AuCu4Sn (F-43m)

This crystal was modelled from AgCu4Sn (F-43m) by replacing Ag by Au.

How was it computed?
Structure relaxed by r2SCAN in our DFT code. Relaxed separately: PBEsol (our DFT code).

Computing times, on virtual CPUs of a shared AMD EPYC server
Method | k-points | One run
r2SCAN (our DFT code) | 9×9×9 | 41 s on 1 CPU
PBEsol (our DFT code) | 9×9×9 | 21 s on 1 CPU
MVS (VASP) | 9×9×9 | not given
TPSS (VASP) | 9×9×9 | not given
HSE06 (our DFT code) | 7×7×7 | 53 s on 4 CPUs
One run is the wall time to compute the 6-atom cell from scratch, at fixed geometry with those k-points, plus any analysis of its bands, orbitals and charges, which differs between methods.

The plasma energy is the unscreened one, from the bands' slopes on the Fermi surface, which was sampled on a fine grid of its own, and not on the k-mesh. It is not the plasmon's energy, which is shifted by transitions between bands. Among metals that have been measured, Drude fits to optical data mostly come within 10% of such values for simple and noble metals. They are up to about 40% lower for transition metals and their compounds, and lower still for strongly correlated ones. Spin-orbit coupling can matter with Au: in tests on metals with 5d elements, it lowered the plasma energy by 5% typically and 17% at most. The resistivity is only the part that phonons cause in a perfect, ordered crystal, by the Boltzmann equation with harmonic phonons and no thermal expansion. In tests, half of 74 compounds measured 1.1 to 2 times r2SCAN's value, or 1.2 to 2.1 times PBEsol's, in part from their defects. A quarter measured more, carbides often several times as much, and a few about a third less than was computed. Spin-orbit coupling is left out, and can matter with Au: in tests with Ta, W, Re, Ir and Pt, leaving it out put the resistivity 4 to 36% low.

Where are the atoms?
data_AuCu4Sn
_symmetry_space_group_name_H-M 'F-43m'
_symmetry_Int_Tables_number 216
_cell_length_a 6.972
_cell_length_b 6.972
_cell_length_c 6.972
_cell_angle_alpha 90
_cell_angle_beta 90
_cell_angle_gamma 90
loop_
_atom_site_label
_atom_site_fract_x
_atom_site_fract_y
_atom_site_fract_z
Cu1 0.1252 0.1252 0.6252
Au1 0 0 0
Sn1 0.25 0.25 0.25

What does the calculation predict?
Property | Method and value
Formation energy (eV/atom) | r2SCAN gives 0.033, PBEsol gives −0.012
Volume per atom (Å³) | r2SCAN gives 14.12, PBEsol gives 13.91
Resistivity from phonons at 300 K (mean over directions), in μΩ cm | r2SCAN gives 12.9, PBEsol gives 12.0
Drude plasma energy (mean over directions), in eV | r2SCAN gives 7.29, PBEsol gives 7.14

It has no band gap in r2SCAN. It has none in HSE06 either.

What is known of its stability?
At 0 K, r2SCAN finds no imaginary vibration in a supercell of 162 atoms. In r2SCAN it is unstable against its elements.